Relaxed structures: Y6IrO12

In Y6IrO12, one Y atom in 12 was replaced by Dy, Lu or Hf. All runs used one cell of 38 atoms, in which the atoms and the lattice relaxed.

Y6IrO12 (R-3), spin-polarized, relaxed in PBEsol:
{"group": "R-3", "cell": {"a": 9.699, "c": 9.267}, "sites": [["Ir", "3a", 0, 0, 0], ["O", "18f", 0.033, 0.809, 0.4011], ["O", "18f", 0.0416, 0.8545, 0.8889], ["Y", "18f", 0.0429, 0.7876, 0.644]]}

Y6IrO12 (R-3), spin-polarized, relaxed in r2SCAN50:
{"group": "R-3", "cell": {"a": 9.667, "c": 9.242}, "sites": [["Ir", "3a", 0, 0, 0], ["O", "18f", 0.0325, 0.8076, 0.4015], ["O", "18f", 0.0413, 0.8581, 0.8904], ["Y", "18f", 0.0429, 0.7885, 0.6449]]}

Dy substituting for Y in Y6IrO12 (R-3), 1 in 12, spin-polarized, relaxed in PBEsol:
38
Lattice="0.008 -5.5971 -6.169 4.8549 -2.7949 6.1595 -4.8459 -2.7805 6.1589" pbc="T T T"
O 0.763 -3.716 -2.463
O 1.256 -7.187 -2.449
O -1.998 -5.881 -2.448
O -0.764 -7.499 -0.613
O 2.017 -5.301 -0.62
O -1.239 -3.991 -0.627
Y 1.479 -7.369 -0.2
Y -2.262 -5.95 -0.199
Y 0.818 -3.443 -0.212
O -3.208 -8.039 1.007
O 3.734 -7.167 1.012
O -0.499 -1.578 1.021
O 1.126 -6.828 2.05
O -1.623 -5.933 2.057
O 0.522 -4.006 2.056
Y 0.835 -9.033 2.869
Y -3.396 -4.562 2.869
Y 2.578 -3.163 2.887
Ir 0.01 -5.587 3.081
Y -2.57 -7.999 3.276
Y 3.405 -6.609 3.273
Y -0.816 -2.142 3.276
O -0.496 -7.163 4.101
O 1.641 -5.237 4.096
O -1.109 -4.349 4.112
O 0.515 -9.594 5.127
O -3.71 -4.009 5.139
O 3.227 -3.146 5.137
Ir -4.841 -2.783 6.159
Y 2.28 -5.224 6.349
Y -0.798 -7.737 6.356
Dy -1.432 -3.808 6.351
O 1.26 -7.187 6.776
O -1.982 -5.822 6.765
O 0.737 -3.726 6.766
O -0.759 -7.447 8.6
O 2.018 -5.295 8.6
O -1.25 -3.965 8.585

Lu substituting for Y in Y6IrO12 (R-3), 1 in 12, spin-polarized, relaxed in PBEsol:
38
Lattice="-0.0015 -5.5946 -6.1711 4.8504 -2.7929 6.1683 -4.8406 -2.789 6.1624" pbc="T T T"
O 1.243 -7.188 -2.458
O -2.009 -5.874 -2.459
O 0.762 -3.714 -2.463
O -0.772 -7.492 -0.623
O 2.009 -5.311 -0.624
O -1.241 -3.993 -0.627
Y 1.442 -7.373 -0.212
Y -2.265 -5.962 -0.21
Y 0.825 -3.438 -0.211
O -3.205 -8.057 1
O 3.753 -7.168 1.031
O -0.499 -1.575 1.025
O 1.11 -6.809 2.051
O -1.612 -5.929 2.06
O 0.507 -4.01 2.061
Y 0.825 -9.037 2.869
Y -3.405 -4.57 2.866
Y 2.581 -3.144 2.867
Ir 0.003 -5.585 3.09
Y -2.575 -8.017 3.28
Y 3.404 -6.606 3.292
Y -0.821 -2.148 3.299
O -0.498 -7.166 4.105
O 1.619 -5.243 4.11
O -1.096 -4.373 4.141
O 0.507 -9.604 5.13
O -3.74 -4.006 5.12
O 3.231 -3.138 5.142
Ir -4.836 -2.792 6.159
Y -0.815 -7.719 6.366
Y 2.273 -5.229 6.371
Lu -1.415 -3.803 6.39
O 1.253 -7.191 6.788
O -1.993 -5.833 6.771
O 0.749 -3.723 6.782
O -0.764 -7.456 8.615
O 2.019 -5.306 8.619
O -1.242 -3.972 8.6

Lu substituting for Y in Y6IrO12 (R-3), 1 in 12, spin-polarized, relaxed in r2SCAN50:
38
Lattice="-0.001 -5.5769 -6.1552 4.8333 -2.7849 6.1528 -4.8257 -2.7818 6.1483" pbc="T T T"
O 0.77 -3.695 -2.452
O 1.242 -7.18 -2.448
O -2.014 -5.85 -2.448
O -0.779 -7.473 -0.626
O 2.014 -5.3 -0.627
O -1.239 -3.968 -0.629
Y 1.433 -7.344 -0.203
Y -2.25 -5.942 -0.201
Y 0.818 -3.437 -0.202
O -3.237 -8.028 0.991
O 3.76 -7.177 1.015
O -0.482 -1.535 1.01
O 1.086 -6.759 2.061
O -1.569 -5.909 2.068
O 0.489 -4.034 2.069
Y 0.817 -9.017 2.87
Y -3.396 -4.55 2.87
Y 2.581 -3.136 2.869
Ir 0.003 -5.569 3.082
Y -2.577 -7.995 3.266
Y 3.396 -6.593 3.276
Y -0.814 -2.133 3.282
O -0.482 -7.109 4.083
O 1.576 -5.231 4.087
O -1.073 -4.39 4.111
O 0.488 -9.61 5.131
O -3.747 -3.966 5.125
O 3.258 -3.128 5.142
Ir -4.822 -2.785 6.146
Y -0.81 -7.689 6.345
Y 2.255 -5.214 6.348
Lu -1.414 -3.799 6.364
O 1.249 -7.182 6.777
O -2.001 -5.817 6.763
O 0.758 -3.702 6.771
O -0.771 -7.444 8.592
O 2.021 -5.296 8.595
O -1.241 -3.95 8.578

Lu substituting for Y in Y6IrO12 (R-3), 1 in 12, spin-polarized, relaxed in HSE06:
38
Lattice="-0.0029 -5.6142 -6.1999 4.8695 -2.8027 6.1982 -4.8601 -2.8006 6.1918" pbc="T T T"
O 1.245 -7.224 -2.469
O -2.026 -5.887 -2.469
O 0.775 -3.724 -2.473
O -0.785 -7.518 -0.628
O 2.025 -5.337 -0.629
O -1.244 -3.998 -0.631
Y 1.438 -7.395 -0.212
Y -2.269 -5.978 -0.21
Y 0.828 -3.46 -0.21
O -3.244 -8.096 1.001
O 3.791 -7.205 1.032
O -0.502 -1.555 1.024
O 1.091 -6.823 2.068
O -1.597 -5.938 2.076
O 0.51 -4.052 2.077
Y 0.829 -9.078 2.886
Y -3.428 -4.585 2.881
Y 2.598 -3.151 2.884
Ir 0.003 -5.607 3.104
Y -2.594 -8.053 3.295
Y 3.426 -6.633 3.307
Y -0.825 -2.147 3.312
O -0.502 -7.166 4.119
O 1.603 -5.277 4.124
O -1.077 -4.4 4.15
O -3.784 -4.011 5.148
O 0.508 -9.665 5.161
O 3.264 -3.135 5.174
Ir -4.857 -2.804 6.188
Y -0.821 -7.739 6.396
Y 2.275 -5.253 6.402
Lu -1.414 -3.821 6.42
O 1.254 -7.227 6.822
O -2.013 -5.852 6.809
O 0.766 -3.731 6.819
O -1.243 -3.979 8.645
O -0.777 -7.488 8.656
O 2.035 -5.334 8.66

Hf substituting for Y in Y6IrO12 (R-3), 1 in 12, spin-polarized, relaxed in PBEsol:
38
Lattice="0.0174 -5.592 -6.1415 4.8414 -2.7919 6.124 -4.8194 -2.759 6.1217" pbc="T T T"
O 0.76 -3.706 -2.466
O 1.264 -7.164 -2.434
O -1.979 -5.874 -2.443
O -0.792 -7.546 -0.604
O 1.992 -5.287 -0.602
O -1.225 -3.976 -0.627
Y 1.489 -7.364 -0.2
Y -2.24 -5.946 -0.201
Y 0.826 -3.414 -0.208
O -3.06 -8.064 0.954
O 3.713 -7.15 0.992
O -0.471 -1.581 1.003
O 1.108 -6.823 2.028
O -1.61 -5.879 2.068
O 0.528 -3.965 2.062
Y 0.838 -9.013 2.848
Y -3.385 -4.527 2.86
Y 2.565 -3.149 2.87
Ir 0.019 -5.573 3.081
Y -2.552 -7.956 3.247
Y 3.404 -6.605 3.232
Y -0.808 -2.153 3.269
O -0.485 -7.186 4.067
O 1.652 -5.241 4.063
O -1.056 -4.337 4.185
O 0.536 -9.58 5.081
O -3.562 -3.985 5.132
O 3.189 -3.149 5.114
Ir -4.795 -2.773 6.117
Y -0.784 -7.709 6.306
Y 2.275 -5.207 6.294
Hf -1.441 -3.774 6.343
O 1.271 -7.178 6.73
O -1.92 -5.733 6.677
O 0.639 -3.762 6.682
O -1.262 -3.912 8.444
O -0.748 -7.398 8.55
O 2.017 -5.264 8.535

Hf substituting for Y in Y6IrO12 (R-3), 1 in 12, spin-polarized, relaxed in HSE06:
38
Lattice="0.0233 -5.6072 -6.17 4.8669 -2.7979 6.1465 -4.8417 -2.7566 6.1456" pbc="T T T"
O 1.27 -7.189 -2.456
O -1.996 -5.879 -2.458
O 0.774 -3.716 -2.491
O -0.802 -7.57 -0.622
O 2.013 -5.298 -0.619
O -1.222 -3.97 -0.634
Y 1.516 -7.383 -0.205
Y -2.245 -5.958 -0.203
Y 0.84 -3.42 -0.222
O -3.055 -8.071 0.955
O 3.707 -7.16 0.976
O -0.455 -1.559 1.001
O 1.068 -6.818 2.037
O -1.583 -5.86 2.078
O 0.54 -4.021 2.07
Y 0.853 -9.054 2.849
Y -3.413 -4.522 2.874
Y 2.592 -3.152 2.904
Ir 0.022 -5.582 3.089
Y -2.572 -7.976 3.245
Y 3.444 -6.628 3.228
Y -0.814 -2.134 3.282
O -0.489 -7.147 4.081
O 1.637 -5.281 4.065
O -1.01 -4.367 4.188
O 0.542 -9.626 5.095
O 3.19 -3.163 5.141
O -3.537 -3.991 5.164
Ir -4.813 -2.772 6.142
Y -0.788 -7.719 6.339
Y 2.288 -5.209 6.305
Hf -1.468 -3.77 6.379
O -1.934 -5.733 6.719
O 0.643 -3.762 6.717
O 1.278 -7.203 6.752
O -1.262 -3.904 8.489
O -0.751 -7.402 8.59
O 2.047 -5.276 8.559
